Relaxed structures: HfTaNb2N4

Biaxial strain was applied to HfTaNb2N4 in the (001) plane. Positive strain is tensile. Indices refer to the conventional cell of the ordered crystal (Pmm2). The atoms and the rest of the lattice relaxed, so that the only stress is the imposed one.

HfTaNb2N4 (Pmm2), -0.5% biaxial strain in the (001) plane, relaxed in LDA (VASP):
{"group": "Pmm2", "cell": {"a": 2.96, "b": 5.438, "c": 5.174}, "sites": [["Hf", "1d", 0.5, 0.5, 0.8318], ["N", "2g", 0, 0.2445, 0.0031], ["N", "2h", 0.5, 0.2465, 0.4964], ["Nb", "1a", 0, 0, 0.6656], ["Nb", "1b", 0, 0.5, 0.3346], ["Ta", "1c", 0.5, 0, 0.1691]]}

HfTaNb2N4 (Pmm2), -1% biaxial strain in the (001) plane, relaxed in LDA (VASP):
{"group": "Pmm2", "cell": {"a": 2.945, "b": 5.411, "c": 5.192}, "sites": [["Hf", "1d", 0.5, 0.5, 0.8311], ["N", "2g", 0, 0.2447, 0.003], ["N", "2h", 0.5, 0.2466, 0.4965], ["Nb", "1a", 0, 0, 0.6663], ["Nb", "1b", 0, 0.5, 0.334], ["Ta", "1c", 0.5, 0, 0.1698]]}

HfTaNb2N4 (Pmm2), -1.5% biaxial strain in the (001) plane, relaxed in LDA (VASP):
{"group": "Pmm2", "cell": {"a": 2.93, "b": 5.383, "c": 5.21}, "sites": [["Hf", "1d", 0.5, 0.5, 0.8304], ["N", "2g", 0, 0.2449, 0.0029], ["N", "2h", 0.5, 0.2467, 0.4965], ["Nb", "1a", 0, 0, 0.667], ["Nb", "1b", 0, 0.5, 0.3333], ["Ta", "1c", 0.5, 0, 0.1705]]}

HfTaNb2N4 (Pmm2), -1.5% biaxial strain in the (001) plane, other dimensions held, relaxed in LDA (VASP):
{"group": "Pmm2", "cell": {"a": 2.93, "b": 5.383, "c": 5.156}, "sites": [["Hf", "1d", 0.5, 0.5, 0.8312], ["N", "2g", 0, 0.2449, 0.0029], ["N", "2h", 0.5, 0.2468, 0.4966], ["Nb", "1a", 0, 0, 0.6664], ["Nb", "1b", 0, 0.5, 0.3339], ["Ta", "1c", 0.5, 0, 0.1697]]}
